Crystal record: SrPdSn2Si (I4mm)

SrPdSn2Si was built from BaPtSn3 (I4mm) by replacing 33.3% of the Sn by Si in an ordered pattern, then replacing Ba by Sr, then replacing Pt by Pd.

r2SCAN: meta-GGA DFT (our DFT code), gave the structure
HSE06: hybrid DFT (our DFT code), relaxed for itself
PBEsol: plane-wave DFT (our DFT code), relaxed for itself
PET-OMat-S: machine-learned potential, relaxed for itself

Computing times, on virtual CPUs of a shared AMD EPYC server
Method | k-points | One run
r2SCAN (our DFT code) | 9×9×9 | 59 s on 1 CPU
PBEsol (our DFT code) | 9×9×9 | 36 s on 1 CPU
r2SCAN+rVV10 (our DFT code) | 9×9×9 | 40 s on 1 CPU
MS1 (VASP) | 9×9×9 | not given
HSE06 (our DFT code) | 7×7×7 | 58 s on 4 CPUs
HSE12s (our DFT code) | 7×7×7 | 62 s on 4 CPUs
PET-OMat-S | n/a | under 1 s on 1 CPU
One run is the wall time to compute the 5-atom cell from scratch, at fixed geometry with those k-points, plus any analysis of its bands, orbitals and charges, which differs between methods.

HSE06 tends to make a metal's bands too wide and its moments too large, so a GGA is often nearer to measurement. The density of states is a broadened average over interpolated bands, and can be 20% or more from the value at the Fermi level itself.

The crystal is tetragonal (I4mm). Its primitive cell in extended XYZ format, in Å:
5
Lattice="0 -4.6468 0 -4.6468 0 0 2.3234 -2.3234 -5.4347" pbc="T T T"
Si 0 -4.647 -4.515
Sn -2.323 -4.647 -2.825
Sn 0 -2.323 -2.825
Sr 0 -4.647 -0.045
Pd -2.323 -2.323 -1.434

Property | r2SCAN | HSE06 | PBEsol | PET-OMat-S
Formation energy (eV/atom) | −0.551 | −0.579 | −0.597 | −0.533
Volume per atom (Å³) | 23.47 | 23.35 | 22.93 | 24.00
Bulk modulus (GPa) | n/a | 72 | 74 | 62
Density of states at E_F (states/eV per atom) | 0.30 | 0.23 | 0.31 | n/a
Shear modulus (GPa) | n/a | 32 | 30 | 23
Debye temperature from elasticity (K) | n/a | 258 | 247 | 220
Highest phonon at Γ (cm⁻¹) | 319 | 322 | 333 | 312

It has no band gap in r2SCAN, and the states at the Fermi level are mainly Sn p and Si p. It has none in HSE06 or HSE12s either.

At 0 K, r2SCAN finds no imaginary vibration at the zone centre.